Zr3Fe2Cu (P4/mmm)

This crystal was derived from Hf3Fe2Cu (P4/mmm) by replacing Hf by Zr.

Method
The geometry is from PBEsol (GPAW, 550 eV cutoff) under symmetry constraints. Single-point runs followed with MS-PBEl (VASP). Values from the machine-learned potential MACE-MPA-0 and r2SCAN (VASP) follow a separate relaxation.

Computing times, on virtual CPUs of a shared Intel Xeon server
Method | k-points | One run
PBEsol (GPAW) | 13×13×4 | 2.6 min on 4 CPUs
MS-PBEl (VASP) | 13×13×4 | not given
r2SCAN (VASP) | 13×13×4 | not given
MACE-MPA-0 | n/a | under 1 s on 1 CPU
PBEsol+DMFT (w2dynamics) | 14×14×4 | not given
One run is the wall time to compute the 6-atom cell from scratch, at fixed geometry with those k-points, plus any analysis of its bands, orbitals and charges, which differs between methods. DMFT's k-points and times are for primitive cells, which can have fewer atoms, and one run covers its bands and all the iterations of its loop.

The properties listed below are for a state with no moment on Fe. MS-PBEl is a meta-GGA “made simple”, meant for molecules on metals. The density of states is a broadened average over interpolated bands, and can be 20% or more from the value at the Fermi level itself.

Structure
The crystal is tetragonal, P4/mmm (No. 123), with a = 3.126 Å, c = 9.706 Å. Its sites are Fe 2h (1/2, 1/2, 0.162); Cu 1d (1/2, 1/2, 1/2); Zr 1a (0, 0, 0), 2g (0, 0, 0.324).

Properties
Formation energy (eV/atom): PBEsol gives −0.209, MACE-MPA-0 gives −0.166, r2SCAN gives −0.039
Volume per atom (Å³): PBEsol gives 15.81, MACE-MPA-0 gives 16.57, r2SCAN gives 16.24
Bulk modulus (GPa): MACE-MPA-0 gives 119
Density of states at E_F (states/eV per atom): PBEsol gives 0.73, MS-PBEl gives 0.54, r2SCAN gives 0.55

It has no band gap in PBEsol, and the states at the Fermi level are mainly Fe d and Zr d. Dynamical mean-field theory (PBEsol+DMFT in w2dynamics; U = 6.6 eV and J = 0.82 eV on Fe d) describes the paramagnet at 600 K. Such results depend on U and J. The paramagnet is a Fermi liquid. It has a mass enhancement of 1.3 and no large unscreened d moment.

Stability
At 0 K, MACE-MPA-0 finds no imaginary vibration in a supercell of 24 atoms.